Relaxed structures: W4S3Se5

A uniaxial stress strained W4S3Se5 along [010]. Positive strain is tensile. Indices refer to the conventional cell of the ordered crystal (Cm). On the hexagonal axes of the simpler crystal in which S and Se aren't told apart, [010] is of the type <11-20>. The atoms and the rest of the lattice relaxed, so that the only stress is the imposed one.

W4S3Se5 (Cm), relaxed in PBE+D3(BJ) (GPAW):
{"group": "Cm", "cell": {"a": 25.713, "b": 3.23, "c": 5.589, "beta": 102.17}, "sites": [["S", "2a", 0.0621, 0.5, 0.2352], ["S", "2a", 0.3135, 0, 0.6431], ["S", "2a", 0.4375, 0, 0.7638], ["Se", "2a", 0.0556, 0, 0.73], ["Se", "2a", 0.1907, 0, 0.859], ["Se", "2a", 0.1919, 0.5, 0.3629], ["Se", "2a", 0.3082, 0.5, 0.1393], ["Se", "2a", 0.443, 0.5, 0.2692], ["W", "2a", 0.1232, 0, 0.4585], ["W", "2a", 0.1234, 0.5, 0.9646], ["W", "2a", 0.3755, 0, 0.0315], ["W", "2a", 0.3755, 0.5, 0.5429]]}

W4S3Se5 (Cm), -3% uniaxial strain along [010], relaxed in PBE+D3(BJ) (GPAW):
{"group": "Cm", "cell": {"a": 25.83, "b": 3.133, "c": 5.617, "beta": 102.17}, "sites": [["S", "2a", 0.0618, 0.5, 0.2315], ["S", "2a", 0.3132, 0, 0.646], ["S", "2a", 0.4377, 0, 0.7673], ["Se", "2a", 0.0553, 0, 0.7265], ["Se", "2a", 0.191, 0, 0.8563], ["Se", "2a", 0.1922, 0.5, 0.3601], ["Se", "2a", 0.3079, 0.5, 0.1421], ["Se", "2a", 0.4432, 0.5, 0.2725], ["W", "2a", 0.1232, 0, 0.4578], ["W", "2a", 0.1234, 0.5, 0.9638], ["W", "2a", 0.3755, 0, 0.0326], ["W", "2a", 0.3755, 0.5, 0.5435]]}

W4S3Se5 (Cm), -1.5% uniaxial strain along [010], relaxed in PBE+D3(BJ) (GPAW):
{"group": "Cm", "cell": {"a": 25.774, "b": 3.182, "c": 5.604, "beta": 102.18}, "sites": [["S", "2a", 0.062, 0.5, 0.2334], ["S", "2a", 0.3133, 0, 0.6445], ["S", "2a", 0.4376, 0, 0.7656], ["Se", "2a", 0.0554, 0, 0.7282], ["Se", "2a", 0.1908, 0, 0.8577], ["Se", "2a", 0.192, 0.5, 0.3615], ["Se", "2a", 0.3081, 0.5, 0.1406], ["Se", "2a", 0.4431, 0.5, 0.2709], ["W", "2a", 0.1232, 0, 0.4582], ["W", "2a", 0.1234, 0.5, 0.9642], ["W", "2a", 0.3755, 0, 0.032], ["W", "2a", 0.3755, 0.5, 0.5432]]}

W4S3Se5 (Cm), +1.5% uniaxial strain along [010], relaxed in PBE+D3(BJ) (GPAW):
{"group": "Cm", "cell": {"a": 25.65, "b": 3.279, "c": 5.573, "beta": 102.15}, "sites": [["S", "2a", 0.0623, 0.5, 0.2371], ["S", "2a", 0.3136, 0, 0.6416], ["S", "2a", 0.4373, 0, 0.7619], ["Se", "2a", 0.0557, 0, 0.7318], ["Se", "2a", 0.1905, 0, 0.8604], ["Se", "2a", 0.1918, 0.5, 0.3643], ["Se", "2a", 0.3083, 0.5, 0.1378], ["Se", "2a", 0.4428, 0.5, 0.2675], ["W", "2a", 0.1232, 0, 0.4589], ["W", "2a", 0.1234, 0.5, 0.9651], ["W", "2a", 0.3755, 0, 0.031], ["W", "2a", 0.3755, 0.5, 0.5425]]}

W4S3Se5 (Cm), +3% uniaxial strain along [010], relaxed in PBE+D3(BJ) (GPAW):
{"group": "Cm", "cell": {"a": 25.587, "b": 3.327, "c": 5.556, "beta": 102.1}, "sites": [["S", "2a", 0.0625, 0.5, 0.2404], ["S", "2a", 0.3138, 0, 0.6391], ["S", "2a", 0.4372, 0, 0.7586], ["Se", "2a", 0.0558, 0, 0.7349], ["Se", "2a", 0.1903, 0, 0.8629], ["Se", "2a", 0.1917, 0.5, 0.3668], ["Se", "2a", 0.3085, 0.5, 0.1354], ["Se", "2a", 0.4427, 0.5, 0.2644], ["W", "2a", 0.1232, 0, 0.4604], ["W", "2a", 0.1234, 0.5, 0.9667], ["W", "2a", 0.3755, 0, 0.0293], ["W", "2a", 0.3755, 0.5, 0.541]]}

W4S3Se5 (Cm), +3% uniaxial strain along [010], other dimensions held, relaxed in PBE+D3(BJ) (GPAW):
{"group": "Cm", "cell": {"a": 25.713, "b": 3.327, "c": 5.589, "beta": 102.16}, "sites": [["S", "2a", 0.0629, 0.5, 0.2398], ["S", "2a", 0.3141, 0, 0.64], ["S", "2a", 0.4368, 0, 0.7593], ["Se", "2a", 0.0562, 0, 0.7342], ["Se", "2a", 0.1899, 0, 0.862], ["Se", "2a", 0.1913, 0.5, 0.3658], ["Se", "2a", 0.3089, 0.5, 0.1364], ["Se", "2a", 0.4423, 0.5, 0.2651], ["W", "2a", 0.1232, 0, 0.4599], ["W", "2a", 0.1234, 0.5, 0.9664], ["W", "2a", 0.3755, 0, 0.0295], ["W", "2a", 0.3755, 0.5, 0.5416]]}
